Relaxed structures from a DFT study of Mg on As's site in As2Se3 (P21/c)

They can include metastable forms and reference structures, such as a clean host or a free molecule. Learned potentials proposed many of the starting structures, and made any amorphous part.

A periodic cell (As23MgSe36, charge +2, net moment 1 μB), relaxed in DD-RSH-CAM:
60
Lattice="0 9.9959 0 0.1042 0 12.0943 12.9675 0 0.0064" pbc="T T T"
As 0.739 3.584 0.049
As 12.587 6.84 0.128
As 3.901 6.873 0.122
As 8.234 6.762 0.182
Se 0.16 8.93 1.101
Se 8.907 8.805 1.198
Se 4.592 8.895 1.175
Se 2.051 2.196 1.514
Se 6.174 2.207 1.543
Se 10.376 2.059 1.569
Se 11.113 5.967 1.838
Se 2.364 6.083 1.817
Se 6.669 5.973 1.851
As 6.115 8.08 2.847
As 10.512 8.054 2.824
As 1.756 8.201 2.761
As 0.547 3.072 3.229
As 8.989 3.083 3.295
As 4.772 3.213 3.269
Se 0.122 0.85 3.978
Se 8.209 0.952 4.073
Se 4.208 1.077 4.218
Se 0.443 7.125 4.518
Se 9.161 6.988 4.551
Se 4.699 7.094 4.559
Se 10.68 3.481 4.983
Se 1.99 3.879 4.966
Se 6.324 3.891 4.98
As 11.201 1.205 5.427
As 6.835 1.745 5.871
As 2.694 1.834 5.951
As 1.842 8.273 6.137
As 10.596 8.041 6.168
As 6.102 8.268 6.161
Se 2.486 6.254 7.214
Se 6.796 6.257 7.244
Se 11.157 6.028 7.291
Se 12.257 1.645 7.517
Se 8.31 2.874 7.573
Se 4.074 3.039 7.578
Se 8.963 9.016 7.744
Se 4.624 9.133 7.869
Se 0.351 8.982 7.957
Mg 10.033 1.294 8.848
As 4.035 7.048 8.889
As 8.349 6.981 8.929
As 12.66 6.868 8.951
As 6.76 2.015 9.285
As 2.722 2.098 9.347
Se 11.001 3.438 10.332
Se 2.225 4.245 10.287
Se 6.427 4.154 10.258
Se 11.24 7.933 10.592
Se 6.964 7.956 10.636
Se 2.64 8.062 10.59
Se 8.374 1.102 10.928
Se 4.275 1.33 11.013
Se 12.547 1.844 11.063
As 9.183 3.129 11.98
As 4.91 3.407 12.011

A periodic cell (As23MgSe36, charge +1), relaxed in DD-RSH-CAM:
60
Lattice="0 9.9959 0 0.1042 0 12.0943 12.9675 0 0.0064" pbc="T T T"
As 0.781 3.569 0.077
As 12.558 6.779 0.149
As 3.881 6.855 0.121
As 8.215 6.781 0.165
Se 0.145 8.874 1.115
Se 8.895 8.813 1.192
Se 4.556 8.881 1.175
Se 2.046 2.108 1.507
Se 6.185 2.154 1.544
Se 10.398 2.052 1.562
Se 11.05 5.934 1.847
Se 6.654 5.979 1.835
Se 2.379 6.053 1.84
As 10.466 8.028 2.841
As 6.101 8.082 2.838
As 1.719 8.155 2.799
As 0.55 3.014 3.218
As 8.997 3.099 3.252
As 4.766 3.154 3.264
Se 0.051 0.842 4.044
Se 8.266 0.968 4.093
Se 4.224 1.021 4.23
Se 0.412 7.052 4.529
Se 9.097 6.981 4.553
Se 4.701 7.096 4.561
Se 10.682 3.608 4.873
Se 2.017 3.832 4.931
Se 6.308 3.882 4.964
As 11.254 1.424 5.623
As 2.664 1.779 5.934
As 6.878 1.755 5.869
As 10.58 8.046 6.152
As 1.747 8.224 6.205
As 6.082 8.292 6.165
Se 2.501 6.193 7.201
Se 6.819 6.294 7.24
Se 11.067 6.005 7.262
Se 8.336 2.933 7.548
Se 12.351 2.131 7.565
Se 4.051 2.968 7.569
Se 8.992 9.085 7.744
Se 0.19 8.878 7.935
Se 4.584 9.109 7.877
Mg 10.199 1.437 8.767
As 12.662 6.755 8.912
As 4.009 7.013 8.886
As 8.365 7.051 8.922
As 6.844 2.018 9.268
As 2.716 2.047 9.355
Se 6.443 4.135 10.264
Se 2.27 4.201 10.306
Se 11.021 3.591 10.403
Se 11.265 7.849 10.58
Se 2.594 8.015 10.584
Se 6.951 7.993 10.63
Se 8.512 1.14 10.861
Se 4.318 1.283 10.984
Se 12.526 1.914 11.037
As 9.209 3.159 12.002
As 4.928 3.349 12.007

A periodic cell (As23MgSe36, net moment 1 μB), relaxed in DD-RSH-CAM:
60
Lattice="0 9.9959 0 0.1042 0 12.0943 12.9675 0 0.0064" pbc="T T T"
As 12.368 6.78 0.128
As 3.751 6.761 0.157
As 8.113 6.791 0.164
Se 0.03 8.828 1.174
Se 4.395 8.793 1.209
Se 8.741 8.83 1.208
Se 1.962 2.005 1.442
Se 6.287 2.05 1.48
Se 10.627 2.056 1.511
Se 2.188 5.957 1.825
Se 6.577 5.955 1.848
Se 10.861 5.966 1.846
As 1.611 8.053 2.831
As 5.971 8.037 2.862
As 10.298 8.052 2.871
As 0.603 2.988 3.178
As 4.909 3.035 3.222
As 9.245 3.011 3.245
Se 0.053 0.864 4.141
Se 4.364 0.931 4.23
Se 8.56 0.906 4.172
Se 0.269 7.007 4.563
Se 4.617 7.018 4.596
Se 8.931 7.001 4.584
Se 2.178 3.77 4.83
Se 6.486 3.801 4.875
Se 10.789 3.66 4.962
As 11.446 1.547 5.857
As 2.8 1.748 5.902
As 7.116 1.745 5.902
As 10.345 8.149 6.192
As 1.653 8.17 6.195
As 6.004 8.2 6.209
Se 2.295 6.137 7.253
Se 10.928 6.12 7.285
Se 6.694 6.187 7.273
Se 12.746 2.6 7.547
Se 4.188 2.933 7.521
Se 8.548 2.949 7.522
Se 0.126 8.992 7.888
Se 4.47 9.014 7.896
Se 8.836 9.069 7.87
As 3.864 6.923 8.899
As 12.477 6.925 8.938
As 8.249 6.991 8.933
As 2.84 1.892 9.244
As 7.169 1.981 9.259
Mg 10.968 2.156 9.369
Se 2.157 3.967 10.237
Se 6.576 4.058 10.278
Se 10.834 4.388 10.535
Se 2.499 7.946 10.616
Se 6.836 7.976 10.638
Se 11.132 8.04 10.622
Se 13.004 1.113 10.69
Se 8.915 1.292 10.818
Se 4.418 1.176 10.912
As 0.605 3.101 11.89
As 5.013 3.224 11.952
As 9.354 3.355 12.045

A periodic cell (As23MgSe36, charge -1), relaxed in DD-RSH-CAM:
60
Lattice="0 9.9959 0 0.1042 0 12.0943 12.9675 0 0.0064" pbc="T T T"
As 12.371 6.772 0.148
As 3.765 6.732 0.182
As 8.129 6.801 0.159
Se 0.113 8.804 1.198
Se 4.401 8.786 1.198
Se 8.751 8.856 1.18
Se 6.212 2.01 1.449
Se 2.014 2.049 1.484
Se 10.584 2.055 1.506
Se 2.227 5.9 1.856
Se 6.611 5.973 1.859
Se 10.848 5.999 1.868
As 1.63 8.002 2.864
As 5.981 8.056 2.857
As 10.313 8.11 2.858
As 0.639 3.044 3.175
As 4.802 3 3.191
As 9.127 3.027 3.166
Se 8.478 0.925 4.14
Se 12.983 0.937 4.128
Se 4.285 0.903 4.225
Se 0.253 6.998 4.592
Se 4.633 7.03 4.593
Se 8.936 7.07 4.574
Se 2.235 3.81 4.816
Se 6.366 3.823 4.84
Se 10.667 3.729 4.852
As 11.414 1.685 5.831
As 2.727 1.77 5.908
As 7.014 1.771 5.852
As 1.634 8.184 6.207
As 6.009 8.214 6.213
As 10.344 8.213 6.194
Se 2.285 6.15 7.262
Se 6.713 6.192 7.254
Se 10.937 6.168 7.259
Se 12.744 2.818 7.398
Se 8.467 2.955 7.441
Se 4.103 2.91 7.552
Se 0.137 9.03 7.909
Se 4.471 8.993 7.909
Se 8.812 9.078 7.877
As 3.867 6.896 8.909
As 12.485 6.948 8.934
As 8.256 6.99 8.928
As 7.198 1.952 9.221
As 2.663 1.922 9.262
Mg 11.302 2.215 9.401
Se 2.124 4.026 10.246
Se 6.554 4.004 10.257
Se 10.854 4.428 10.551
Se 2.51 7.915 10.637
Se 6.831 7.964 10.633
Se 11.154 8.049 10.637
Se 9.057 1.29 10.661
Se 12.98 1.101 10.946
Se 4.289 1.168 10.887
As 0.599 3.117 11.944
As 4.958 3.193 11.917
As 9.357 3.308 11.977

A periodic cell (As23MgSe36, net moment 1 μB), relaxed in DD-RSH-CAM:
60
Lattice="0 9.9959 0 0.1042 0 12.0943 12.9675 0 0.0064" pbc="T T T"
As 3.741 6.756 0.146
As 12.358 6.782 0.127
As 8.104 6.802 0.156
Se 0.047 8.831 1.154
Se 4.382 8.793 1.194
Se 8.729 8.84 1.208
Se 1.887 2.009 1.416
Se 6.268 2.02 1.482
Se 10.62 2.068 1.51
Se 2.181 5.951 1.815
Se 6.573 5.958 1.841
Se 10.847 5.978 1.846
As 1.608 8.051 2.822
As 5.954 8.035 2.851
As 10.3 8.072 2.864
As 0.563 2.996 3.176
As 4.902 3.017 3.225
As 9.236 3.018 3.245
Se 4.341 0.918 4.234
Se 8.573 0.911 4.188
Se 12.993 0.874 4.157
Se 0.258 7.011 4.554
Se 4.605 7.015 4.589
Se 8.933 7.019 4.58
Se 2.164 3.778 4.81
Se 6.473 3.798 4.878
Se 10.772 3.683 4.966
As 11.44 1.578 5.879
As 7.114 1.743 5.905
As 2.783 1.761 5.899
As 1.648 8.173 6.181
As 5.991 8.204 6.196
As 10.339 8.173 6.19
Se 2.293 6.139 7.237
Se 10.93 6.143 7.281
Se 6.691 6.197 7.265
Se 4.182 2.947 7.51
Se 8.526 2.97 7.54
Se 12.729 2.66 7.56
Se 0.141 9.019 7.88
Se 4.46 9.017 7.886
Se 8.815 9.085 7.859
As 3.857 6.923 8.888
As 8.243 7.004 8.926
As 12.487 6.951 8.928
As 2.822 1.918 9.236
As 7.132 1.993 9.268
Mg 10.886 2.217 9.33
Se 2.178 3.997 10.243
Se 6.543 4.066 10.291
Se 10.731 4.424 10.521
Se 12.939 1.187 10.638
Se 2.489 7.945 10.606
Se 6.823 7.985 10.63
Se 11.14 8.053 10.616
Se 8.883 1.293 10.822
Se 4.399 1.173 10.897
As 0.569 3.148 11.856
As 4.989 3.209 11.965
As 9.308 3.357 12.054
